Relaxed structures: PbHfNP

Biaxial strain was applied to a sheet of PbHfNP in its plane. Positive strain is tensile. Only the atoms relaxed in the strained cells.

A sheet of PbHfNP, relaxed in PBE (VASP):
4
Lattice="3.535 0 0 -1.7675 3.0614 0 0 0 17.4908" pbc="T T F"
Pb 1.767 1.02 6.624
P 0 0 8.395
Hf 0 2.041 10.367
N 1.767 1.02 10.897

A sheet of PbHfNP, -3% biaxial strain in its plane, relaxed in PBE (VASP) (doubtful):
4
Lattice="3.4295 0 0 -1.7147 2.97 0 0 0 17.4908" pbc="T T F"
Pb 1.715 0.99 6.403
P 0 0 8.406
Hf 0 1.98 10.442
N 1.715 0.99 11.033

A sheet of PbHfNP, -1.5% biaxial strain in its plane, relaxed in PBE (VASP):
4
Lattice="3.4825 0 0 -1.7413 3.016 0 0 0 17.4908" pbc="T T F"
Pb 1.741 1.005 6.497
P 0 0 8.406
Hf 0 2.011 10.413
N 1.741 1.005 10.968

A sheet of PbHfNP, +1.5% biaxial strain in its plane, relaxed in PBE (VASP):
4
Lattice="3.5886 0 0 -1.7943 3.1078 0 0 0 17.4908" pbc="T T F"
Pb 1.794 1.036 6.657
P 0 0 8.401
Hf 0 2.072 10.36
N 1.794 1.036 10.865

A sheet of PbHfNP, +3% biaxial strain in its plane, relaxed in PBE (VASP):
4
Lattice="3.6416 0 0 -1.8208 3.1537 0 0 0 17.4908" pbc="T T F"
Pb 1.821 1.051 6.711
P 0 0 8.404
Hf 0 2.102 10.341
N 1.821 1.051 10.828
